Relaxed structures: HfZr4Zn

Films of HfZr4Zn with (110) faces were cut to different thicknesses. Each has the bulk's composition, and bare surfaces. The in-plane lattice was held at the bulk's, and all atoms relaxed.

HfZr4Zn (P4/mmm), relaxed in r2SCAN+SOC:
{"group": "P4/mmm", "cell": {"a": 3.224, "c": 12.49}, "sites": [["Hf", "1a", 0, 0, 0], ["Zn", "1d", 0.5, 0.5, 0.5], ["Zr", "2g", 0, 0, 0.3557], ["Zr", "2h", 0.5, 0.5, 0.1769]]}

The (110) surface of HfZr4Zn (P4/mmm), 4.4 Å film, relaxed in r2SCAN:
12
Lattice="12.5023 0 0 0 4.5581 0 0 0 15.2163" pbc="T T F"
Zr 4.391 2.279 6.547
Zr 8.111 2.279 6.547
Zr 2.201 0 6.621
Zn 6.251 0 6.573
Zr 10.302 0 6.621
Hf 0 2.279 6.639
Hf 0 0 8.577
Zr 2.201 2.279 8.595
Zn 6.251 2.279 8.643
Zr 10.302 2.279 8.595
Zr 4.391 0 8.669
Zr 8.111 0 8.669

The (110) surface of HfZr4Zn (P4/mmm), 4.4 Å film, relaxed in PBEsol:
12
Lattice="12.6652 0 0 0 4.4327 0 0 0 15.2163" pbc="T T F"
Zr 2.174 0 6.616
Zr 10.491 0 6.616
Hf 0 2.216 6.633
Zr 4.356 2.216 6.579
Zr 8.309 2.216 6.579
Zn 6.333 0 6.707
Zn 6.333 2.216 8.51
Hf 0 0 8.584
Zr 4.356 0 8.638
Zr 8.309 0 8.638
Zr 2.174 2.216 8.601
Zr 10.491 2.216 8.601

The (110) surface of HfZr4Zn (P4/mmm), 4.4 Å film, relaxed in r2SCAN+SOC:
12
Lattice="12.4911 0 0 0 4.5588 0 0 0 15.2163" pbc="T T F"
Zr 4.387 2.279 6.547
Zr 8.104 2.279 6.547
Zr 2.197 0 6.62
Zn 6.246 0 6.572
Zr 10.294 0 6.62
Hf 0 2.279 6.639
Hf 0 0 8.577
Zr 2.197 2.279 8.596
Zn 6.246 2.279 8.644
Zr 10.294 2.279 8.596
Zr 4.387 0 8.67
Zr 8.104 0 8.67

The (110) surface of HfZr4Zn (P4/mmm), 6.6 Å film, relaxed in r2SCAN:
18
Lattice="12.5023 0 0 0 4.5581 0 0 0 17.4326" pbc="T T F"
Zn 6.251 0 6.307
Zr 4.544 2.279 6.508
Zr 7.958 2.279 6.508
Zr 2.275 0 6.671
Zr 10.227 0 6.671
Hf 0 2.279 6.679
Hf 0 0 8.716
Zr 4.542 0 8.716
Zr 7.96 0 8.716
Zr 2.235 2.279 8.716
Zn 6.251 2.279 8.716
Zr 10.268 2.279 8.716
Zr 2.275 0 10.762
Zr 10.227 0 10.762
Hf 0 2.279 10.754
Zr 4.544 2.279 10.925
Zr 7.958 2.279 10.925
Zn 6.251 0 11.126

The (110) surface of HfZr4Zn (P4/mmm), 6.6 Å film, relaxed in PBEsol:
18
Lattice="12.6652 0 0 0 4.4327 0 0 0 17.4326" pbc="T T F"
Zn 6.333 0 6.479
Zr 4.534 2.216 6.559
Zr 8.131 2.216 6.559
Zr 2.278 0 6.693
Zr 10.388 0 6.693
Hf 0 2.216 6.669
Hf 0 0 8.716
Zr 4.523 0 8.716
Zr 8.142 0 8.716
Zr 2.218 2.216 8.716
Zn 6.333 2.216 8.716
Zr 10.448 2.216 8.716
Zr 2.278 0 10.74
Zr 10.388 0 10.74
Hf 0 2.216 10.764
Zr 4.534 2.216 10.873
Zr 8.131 2.216 10.873
Zn 6.333 0 10.953

The (110) surface of HfZr4Zn (P4/mmm), 6.6 Å film, relaxed in r2SCAN+SOC:
18
Lattice="12.4911 0 0 0 4.5588 0 0 0 17.4326" pbc="T T F"
Zn 6.246 0 6.305
Zr 4.539 2.279 6.507
Zr 7.952 2.279 6.507
Zr 2.27 0 6.668
Zr 10.221 0 6.668
Hf 0 2.279 6.678
Hf 0 0 8.716
Zr 4.537 0 8.716
Zr 7.954 0 8.716
Zr 2.231 2.279 8.716
Zn 6.246 2.279 8.716
Zr 10.26 2.279 8.716
Zr 2.27 0 10.764
Zr 10.221 0 10.764
Hf 0 2.279 10.755
Zr 4.539 2.279 10.925
Zr 7.952 2.279 10.925
Zn 6.246 0 11.127

The (110) surface of HfZr4Zn (P4/mmm), 8.9 Å film, relaxed in r2SCAN+SOC:
24
Lattice="12.4911 0 0 0 4.5588 0 0 0 19.6489" pbc="T T F"
Zn 6.246 0 6.304
Zr 2.233 0 6.543
Zr 10.258 0 6.543
Zr 4.551 2.279 6.482
Zr 7.94 2.279 6.482
Hf 0 2.279 6.595
Hf 0 0 8.626
Zr 2.205 2.279 8.644
Zr 10.286 2.279 8.644
Zr 4.438 0 8.652
Zr 8.054 0 8.652
Zn 6.246 2.279 8.777
Zn 6.246 0 10.872
Zr 2.205 0 11.005
Zr 10.286 0 11.005
Hf 0 2.279 11.023
Zr 4.438 2.279 10.997
Zr 8.054 2.279 10.997
Hf 0 0 13.054
Zr 2.233 2.279 13.106
Zr 10.258 2.279 13.106
Zr 4.551 0 13.167
Zr 7.94 0 13.167
Zn 6.246 2.279 13.344
